Relaxed structures: HfS2

In HfS2, a fraction x of the Hf atoms was replaced by Zr. Every composition used one cell of 9 atoms with 3 of these sites, and the atoms and the lattice relaxed.

HfS2 (P-3m1), relaxed in LDA (SIESTA):
{"group": "P-3m1", "cell": {"a": 3.543, "c": 5.598}, "sites": [["Hf", "1a", 0, 0, 0], ["S", "2d", "1/3", "2/3", 0.7412]]}

Hf2ZrS6 (P-31m), relaxed in LDA (SIESTA):
{"group": "P-31m", "cell": {"a": 6.164, "c": 5.589}, "sites": [["Hf", "2c", "1/3", "2/3", 0], ["S", "6k", 0, 0.3367, 0.2597], ["Zr", "1a", 0, 0, 0]]}

ZrS2 (P-3m1), relaxed in LDA (SIESTA):
{"group": "P-3m1", "cell": {"a": 3.588, "c": 5.584}, "sites": [["S", "2d", "1/3", "2/3", 0.7387], ["Zr", "1a", 0, 0, 0]]}
